PbZn3S4 (I-42m)

PbZn3S4 was modelled from BeHg3S4 (I-42m) by replacing Be by Pb, then replacing Hg by Zn.

How was it computed?
Structure relaxed by r2SCAN in our DFT code. Also run on that structure: the hybrid HSE06 (VASP). Relaxed separately: PBEsol (our DFT code).

Computing times, on virtual CPUs of a shared AMD EPYC server
Method | k-points | One run
r2SCAN (our DFT code) | 6×6×6 | 47 s on 1 CPU
PBEsol (our DFT code) | 6×6×6 | 29 s on 1 CPU
GLLB-SC (GPAW) | 6×6×6 | not given
TASK (GPAW) | 6×6×6 | not given
r2SCAN0 (VASP) | 3×3×3 | not given
HSE06 (VASP) | 3×3×3 | not given
One run is the wall time to compute the 8-atom cell from scratch, at fixed geometry with those k-points, plus any analysis of its bands, orbitals and charges, which differs between methods.

Spin-orbit coupling is left out of the properties listed below, though the crystal holds Pb. The formation energy's elemental references include the S8 molecule.

What does the calculation predict?
Property | r2SCAN | HSE06 | PBEsol
Band gap (eV) | 1.63 | 2.16 | 1.22
Formation energy (eV/atom) | −0.783 | n/a | −0.626
Volume per atom (Å³) | 22.80 | n/a | 22.33
Mean static permittivity | 10.4 | n/a | 11.0
Bulk modulus (GPa) | n/a | n/a | 64
Harmonic-mean electron mass (m_e) | 0.360 | n/a | 0.358

In r2SCAN the gap is indirect; the valence edge is mainly S p. r2SCAN0 typically makes a semiconductor's gap 0.7 eV too wide. The hybrid r2SCAN0 in the program VASP disagrees on the band gap, giving 3.04 eV.

What is known of its stability?
At 0 K, r2SCAN finds no imaginary vibration at the zone centre, though the machine-learned potential PET-MAD-S 1.6 finds it unstable against strain.

Where are the atoms?
The crystal is tetragonal (I-42m). Its primitive cell in fractional coordinates:
a, b, c = 6.853, 6.853, 6.853 Å; α, β, γ = 130.39°, 130.39°, 72.79°
Pb 0.5 0.5 0
S 0.0729 0.644 0
S 0.356 0.356 0.4289
S 0.644 0.0729 0
S 0.9271 0.9271 0.5711
Zn 0 0 0
Zn 0.25 0.75 0.5
Zn 0.75 0.25 0.5

Zn has 4 S at 2.34 to 2.38 Å; Pb has 4 S at 2.80 Å.